Relaxed structures: ZnRh2O4

In ZnRh2O4, a fraction x of the Zn atoms was replaced by Cd. Every composition used one cell of 14 atoms with 2 of these sites, and the atoms and the lattice relaxed.

ZnCdRh4O8 (F-43m), relaxed in PBEsol (VASP):
{"group": "F-43m", "cell": {"a": 8.641}, "sites": [["Cd", "4d", 0.25, 0.25, 0.75], ["O", "16e", 0.107, 0.107, 0.607], ["O", "16e", 0.1369, 0.1369, 0.1369], ["Rh", "16e", 0.125, 0.125, 0.375], ["Zn", "4a", 0, 0, 0]]}

CdRh2O4 (Fd-3m), relaxed in PBEsol (VASP):
{"group": "Fd-3m", "origin": 2, "cell": {"a": 8.768}, "sites": [["Cd", "8b", 0.125, 0.125, 0.625], ["O", "32e", 0.0188, 0.0188, 0.2312], ["Rh", "16c", 0, 0, 0]]}
